Relaxed structures: Ba3Ti2O7

In Ba3Ti2O7, every Ti atom was replaced by Mn, Zr or Hf. Each began in the structure of Ba3Ti2O7, and the atoms and the lattice relaxed within its symmetry.

Ba3Mn2O7 (Imm2), spin-polarized, relaxed in PBEsol (VASP):
{"group": "Imm2", "cell": {"a": 3.869, "b": 20.737, "c": 3.996}, "sites": [["Ba", "2a", 0, 0, 0.092], ["Ba", "4d", 0, 0.1827, 0.0916], ["Mn", "4d", 0, 0.4055, 0.1131], ["O", "2b", 0, 0.5, 0.0792], ["O", "4d", 0, 0.0943, 0.5745], ["O", "4d", 0, 0.3153, 0.0874], ["O", "4d", 0, 0.4054, 0.5655]]}

Ba3Zr2O7 (Immm), held on the lattice of Ba3Ti2O7, relaxed in r2SCAN (VASP):
{"group": "Immm", "cell": {"a": 4.002, "b": 4.038, "c": 21.3}, "sites": [["Ba", "2b", 0, 0.5, 0.5], ["Ba", "4j", 0, 0.5, 0.3126], ["O", "2d", 0, 0.5, 0], ["O", "4i", 0, 0, 0.0962], ["O", "4i", 0, 0, 0.4041], ["O", "4j", 0, 0.5, 0.1955], ["Zr", "4j", 0, 0.5, 0.0978]]}

Ba3Zr2O7 (Immm), held on the lattice of Ba3Ti2O7, relaxed in PBEsol (VASP):
{"group": "Immm", "cell": {"a": 3.976, "b": 4.001, "c": 21.123}, "sites": [["Ba", "2c", 0, 0, 0.5], ["Ba", "4i", 0, 0, 0.3129], ["O", "2a", 0, 0, 0], ["O", "4i", 0, 0, 0.1963], ["O", "4j", 0, 0.5, 0.0961], ["O", "4j", 0, 0.5, 0.4043], ["Zr", "4i", 0, 0, 0.0982]]}
